Relaxed structures: La4SnPTe2

One point defect at a time was put into La4SnPTe2: P-on-Te antisite (site 2 of 2); La vacancy (next to 2 P, 1 Sn and 3 Te). The perfect cell has 32 atoms. Its lattice was held, and the atoms relaxed.

A neutral P-on-Te antisite (site 2 of 2) in La4SnPTe2 (P2/m), 32-atom cell, relaxed in r2SCAN:
{"group": "C2/m", "cell": {"a": 15.672, "b": 18.087, "c": 9.141, "beta": 124.82}, "sites": [["La", "4i", 0.2435, 0, 0.7611], ["La", "4i", 0.2454, 0, 0.2214], ["La", "8j", 0.0084, 0.1183, 0.7519], ["La", "8j", 0.0111, 0.3738, 0.7716], ["La", "8j", 0.2449, 0.2489, 0.2224], ["P", "2c", 0, 0, 0.5], ["P", "8j", 0.2494, 0.1249, 0.9975], ["Sn", "2a", 0, 0, 0], ["Sn", "2b", 0, 0.5, 0], ["Sn", "4g", 0, 0.2448, 0], ["Te", "2d", 0, 0.5, 0.5], ["Te", "4h", 0, 0.2502, 0.5], ["Te", "8j", 0.2489, 0.3748, 0.4996]]}

A neutral P-on-Te antisite (site 2 of 2) in La4SnPTe2 (P2/m), 32-atom cell, relaxed in PBEsol:
{"group": "C2/m", "cell": {"a": 15.433, "b": 17.788, "c": 8.988, "beta": 124.92}, "sites": [["La", "4i", 0.2426, 0, 0.7599], ["La", "4i", 0.2469, 0, 0.2236], ["La", "8j", 0.0083, 0.1183, 0.7494], ["La", "8j", 0.0108, 0.3736, 0.7686], ["La", "8j", 0.2466, 0.2491, 0.2247], ["P", "2c", 0, 0, 0.5], ["P", "8j", 0.2495, 0.1249, 0.9977], ["Sn", "2a", 0, 0, 0], ["Sn", "2b", 0, 0.5, 0], ["Sn", "4g", 0, 0.2439, 0], ["Te", "2d", 0, 0.5, 0.5], ["Te", "4h", 0, 0.25, 0.5], ["Te", "8j", 0.2489, 0.3747, 0.4995]]}

A neutral La vacancy (next to 2 P, 1 Sn and 3 Te) in La4SnPTe2 (P2/m), 32-atom cell, relaxed in r2SCAN:
31
Lattice="5.2226 0 7.502 -7.836 9.0435 0.0033 -7.836 -9.0435 0.0033" pbc="T T T"
P -3.831 -2.444 0.122
P -3.831 2.444 0.122
La -2.732 0 1.625
La -10.487 -4.482 1.729
La -6.421 -2.247 1.682
La -10.495 0 1.694
La -6.421 2.247 1.682
La -10.487 4.482 1.729
La -6.498 -6.797 1.776
La -6.498 6.797 1.776
Te -1.342 -2.29 3.701
Te -13.065 0 3.733
Te -5.237 0 3.735
Te -1.342 2.29 3.701
Te -5.246 -4.524 3.754
Te -9.12 -2.238 3.792
Te -9.12 2.238 3.792
Te -5.246 4.524 3.754
La -3.952 -2.243 5.731
La -3.952 2.243 5.731
La -4.071 -6.797 5.774
La 0.063 -4.467 5.823
La -7.771 0 5.842
La 0.063 4.467 5.823
La -4.071 6.797 5.774
Sn -2.608 -4.521 7.485
P -6.548 -2.239 7.499
Sn -2.6 0 7.475
Sn 5.199 0 7.491
P -6.548 2.239 7.499
Sn -2.608 4.521 7.485

A neutral La vacancy (next to 2 P, 1 Sn and 3 Te) in La4SnPTe2 (P2/m), 32-atom cell, relaxed in PBEsol:
31
Lattice="5.1455 0 7.3689 -7.7164 8.8939 0.0005 -7.7164 -8.8939 0.0005" pbc="T T T"
P -3.784 -2.389 0.11
P -3.784 2.389 0.11
La -2.703 0 1.608
La -10.341 -4.412 1.71
La -6.315 -2.222 1.691
La -10.332 0 1.66
La -6.315 2.222 1.691
La -10.341 4.412 1.71
La -6.383 -6.683 1.755
La -6.383 6.683 1.755
Te -1.312 -2.228 3.65
Te -1.312 2.228 3.65
Te -5.165 -4.453 3.684
Te -8.984 -2.202 3.717
Te -12.869 0 3.663
Te -5.159 0 3.669
Te -8.984 2.202 3.717
Te -5.165 4.453 3.684
La -4.011 -6.685 5.648
La -3.919 -2.217 5.601
La -3.919 2.217 5.601
La -4.011 6.685 5.648
La 0.07 -4.393 5.704
La -7.636 0 5.72
La 0.07 4.393 5.704
Sn -2.505 0 7.3
Sn -2.571 -4.445 7.353
P -6.439 -2.208 7.363
Sn 5.124 0 7.356
P -6.439 2.208 7.363
Sn -2.571 4.445 7.353
